Relaxed structures: Ca2CdO3

In Ca2CdO3, every Ca atom was replaced by Mg, Zn, Sr or Ba. Each began in the structure of Ca2CdO3, and the atoms and the lattice relaxed within its symmetry.

Ca2CdO3 (Immm), relaxed in SCAN+rVV10 (VASP):
{"group": "Immm", "cell": {"a": 3.374, "b": 4.763, "c": 10.029}, "sites": [["Ca", "4i", 0, 0, 0.335], ["Cd", "2a", 0, 0, 0], ["O", "2d", 0, 0.5, 0], ["O", "4j", 0, 0.5, 0.3318]]}

Mg2CdO3 (Immm), relaxed in SCAN+rVV10 (VASP):
{"group": "Immm", "cell": {"a": 3.067, "b": 4.435, "c": 9.347}, "sites": [["Cd", "2a", 0, 0, 0], ["Mg", "4i", 0, 0, 0.3315], ["O", "2d", 0, 0.5, 0], ["O", "4j", 0, 0.5, 0.3137]]}

Zn2CdO3 (Immm), unstable to distortion according to a learned potential, relaxed in r2SCAN (our DFT code):
{"group": "Immm", "cell": {"a": 3.088, "b": 4.5, "c": 9.383}, "sites": [["Cd", "2a", 0, 0, 0], ["O", "2d", 0, 0.5, 0], ["O", "4j", 0, 0.5, 0.3156], ["Zn", "4i", 0, 0, 0.3311]]}

Zn2CdO3 (Immm), unstable to distortion according to a learned potential, relaxed in PBEsol (our DFT code):
{"group": "Immm", "cell": {"a": 3.086, "b": 4.486, "c": 9.371}, "sites": [["Cd", "2a", 0, 0, 0], ["O", "2d", 0, 0.5, 0], ["O", "4j", 0, 0.5, 0.3155], ["Zn", "4i", 0, 0, 0.3314]]}

Zn2CdO3 (Immm), unstable to distortion according to a learned potential, relaxed in SCAN+rVV10 (VASP):
{"group": "Immm", "cell": {"a": 3.082, "b": 4.497, "c": 9.372}, "sites": [["Cd", "2a", 0, 0, 0], ["O", "2d", 0, 0.5, 0], ["O", "4j", 0, 0.5, 0.3149], ["Zn", "4i", 0, 0, 0.3313]]}

Sr2CdO3 (Immm), relaxed in SCAN+rVV10 (VASP):
{"group": "Immm", "cell": {"a": 3.534, "b": 5.048, "c": 10.484}, "sites": [["Cd", "2a", 0, 0, 0], ["O", "2d", 0, 0.5, 0], ["O", "4j", 0, 0.5, 0.3431], ["Sr", "4i", 0, 0, 0.3355]]}

Ba2CdO3 (Immm), unstable to distortion according to a learned potential, relaxed in SCAN+rVV10 (VASP):
{"group": "Immm", "cell": {"a": 3.645, "b": 5.346, "c": 11.091}, "sites": [["Ba", "4i", 0, 0, 0.3359], ["Cd", "2a", 0, 0, 0], ["O", "2d", 0, 0.5, 0], ["O", "4j", 0, 0.5, 0.3575]]}

Sr2CdO3 (Immm), held on the lattice of Ca2CdO3, relaxed in r2SCAN (our DFT code):
{"group": "Immm", "cell": {"a": 3.377, "b": 4.768, "c": 10.042}, "sites": [["Cd", "2a", 0, 0, 0], ["O", "2d", 0, 0.5, 0], ["O", "4j", 0, 0.5, 0.3439], ["Sr", "4i", 0, 0, 0.3338]]}

Sr2CdO3 (Immm), held on the lattice of Ca2CdO3, relaxed in PBEsol (our DFT code):
{"group": "Immm", "cell": {"a": 3.363, "b": 4.745, "c": 9.979}, "sites": [["Cd", "2a", 0, 0, 0], ["O", "2d", 0, 0.5, 0], ["O", "4j", 0, 0.5, 0.343], ["Sr", "4i", 0, 0, 0.334]]}

Sr2CdO3 (Immm), held on the lattice of Ca2CdO3, relaxed in SCAN+rVV10 (VASP):
{"group": "Immm", "cell": {"a": 3.374, "b": 4.763, "c": 10.028}, "sites": [["Cd", "2a", 0, 0, 0], ["O", "2d", 0, 0.5, 0], ["O", "4j", 0, 0.5, 0.3436], ["Sr", "4i", 0, 0, 0.3337]]}
